Relaxed structures: Sr4IrPd

Films of Sr4IrPd with (001) faces were cut to different thicknesses. Each has the bulk's composition, and bare surfaces. Indices refer to the conventional cell of the ordered crystal (C2/c). The in-plane lattice was held at the bulk's, and all atoms relaxed.

Sr4IrPd (C2/c), relaxed in PBEsol:
{"group": "C2/c", "cell": {"a": 8.729, "b": 13.376, "c": 6.61, "beta": 104.65}, "sites": [["Ir", "4e", 0, 0.0004, 0.75], ["Pd", "4e", 0, 0.3694, 0.25], ["Sr", "8f", 0.1016, 0.1729, 0.532], ["Sr", "8f", 0.2014, 0.4326, 0.9301]]}

The (001) surface of Sr4IrPd (C2/c), 6.4 Å film, relaxed in r2SCAN:
12
Lattice="8.0514 0.0135 0 -3.2299 7.3751 0 0 0 18.9858" pbc="T T F"
Sr -2.246 5.888 6.364
Sr 2.051 6.173 7.695
Sr 2.448 2.115 7.803
Sr 6.712 2.633 8.584
Ir 4.841 7.211 8.732
Pd 4.346 4.584 8.863
Pd 1.399 4.22 10.123
Ir 0.904 1.593 10.254
Sr -0.968 6.17 10.402
Sr 3.297 6.688 11.183
Sr 3.694 2.631 11.291
Sr -0.061 2.902 12.622

The (001) surface of Sr4IrPd (C2/c), 6.4 Å film, relaxed in PBEsol:
12
Lattice="7.9856 0.0006 0 -3.2153 7.3097 0 0 0 18.9858" pbc="T T F"
Sr -2.256 5.824 6.426
Sr 2.017 6.14 7.698
Sr 2.428 2.099 7.821
Sr 6.656 2.603 8.618
Ir 4.769 7.129 8.732
Pd 4.252 4.52 8.92
Pd 1.432 4.19 10.066
Ir 0.915 1.581 10.253
Sr -0.972 6.107 10.368
Sr 3.256 6.611 11.165
Sr 3.667 2.57 11.287
Sr -0.046 2.886 12.56

The (001) surface of Sr4IrPd (C2/c), 9.6 Å film, relaxed in r2SCAN:
18
Lattice="8.0514 0.0135 0 -3.2299 7.3751 0 0 0 22.1832" pbc="T T F"
Sr -0.64 7.186 6.744
Sr 3.41 6.135 6.957
Sr -0.85 2.94 7.189
Ir 0.345 0.677 8.612
Pd 0.932 5.336 8.75
Sr 2.468 2.791 8.982
Sr -2.076 5.622 9.816
Sr 5.891 0.303 10.258
Ir 0.699 1.057 11.092
Pd 3.018 4.811 11.092
Sr 0.25 3.983 11.925
Sr 3.454 1.772 12.367
Sr 4.646 6.128 13.201
Pd 1.697 6.509 13.433
Ir 0.904 1.534 13.571
Sr 6.403 1.73 14.994
Sr 1.964 3.919 15.226
Sr -0.629 7.203 15.439

The (001) surface of Sr4IrPd (C2/c), 9.6 Å film, relaxed in PBEsol:
18
Lattice="7.9856 0.0006 0 -3.2153 7.3097 0 0 0 22.1832" pbc="T T F"
Sr -0.64 7.069 6.841
Sr 3.35 6.093 7.042
Sr -0.823 2.934 7.285
Ir 0.351 0.665 8.623
Pd 0.929 5.272 8.853
Sr 2.476 2.748 8.997
Sr -2.118 5.55 9.845
Sr 5.852 0.332 10.303
Ir 0.711 1.033 11.092
Pd 2.923 4.801 11.092
Sr 0.207 3.92 11.88
Sr 3.423 1.804 12.339
Sr 4.622 6.037 13.186
Pd 1.689 6.437 13.331
Ir 0.903 1.511 13.56
Sr 6.339 1.672 14.898
Sr 1.912 3.89 15.142
Sr -0.588 7.15 15.343

The (001) surface of Sr4IrPd (C2/c), 12.8 Å film, relaxed in r2SCAN:
24
Lattice="8.0514 0.0135 0 -3.2299 7.3751 0 0 0 25.3805" pbc="T T F"
Sr -0.054 6.692 6.687
Sr 4.066 5.48 6.792
Sr -0.395 2.351 7.582
Ir 0.896 0.003 8.481
Pd 1.451 4.742 8.483
Sr 3.121 2.242 9.214
Sr -1.314 5.243 10.021
Sr 3.139 6.675 10.155
Ir 0.847 0.884 10.837
Pd 4.42 3.763 11.702
Sr 1.511 3.876 12.03
Sr 6.673 2.06 12.648
Sr 3.225 0.783 12.733
Sr 5.157 6.342 13.35
Pd 2.248 6.456 13.679
Ir 0.999 1.946 14.544
Sr 3.529 3.543 15.226
Sr -0.07 4.962 15.359
Sr 6.777 0.601 16.167
Ir 0.95 2.826 16.9
Pd 5.217 5.476 16.897
Sr 2.241 0.479 17.799
Sr 2.602 4.738 18.588
Sr -1.329 3.512 18.694

The (001) surface of Sr4IrPd (C2/c), 12.8 Å film, relaxed in PBEsol:
24
Lattice="7.9856 0.0006 0 -3.2153 7.3097 0 0 0 25.3805" pbc="T T F"
Sr -0.054 6.556 6.829
Sr 4.032 5.438 6.948
Sr -0.417 2.324 7.824
Pd 1.443 4.665 8.63
Ir -2.296 7.3 8.577
Sr 3.136 2.184 9.272
Sr -1.314 5.211 10.135
Sr 3.125 6.562 10.282
Ir 0.844 0.886 10.932
Pd 4.357 3.758 11.742
Sr 1.466 3.804 11.981
Sr 6.584 2.032 12.646
Sr 3.229 0.768 12.735
Sr 5.131 6.305 13.399
Pd 2.24 6.352 13.639
Ir 0.983 1.913 14.448
Sr 3.472 3.548 15.098
Sr -0.074 4.898 15.245
Sr 6.677 0.616 16.109
Ir 0.908 2.81 16.803
Pd 5.155 5.445 16.751
Sr 2.243 0.476 17.556
Sr 2.565 4.672 18.432
Sr -1.334 3.554 18.552
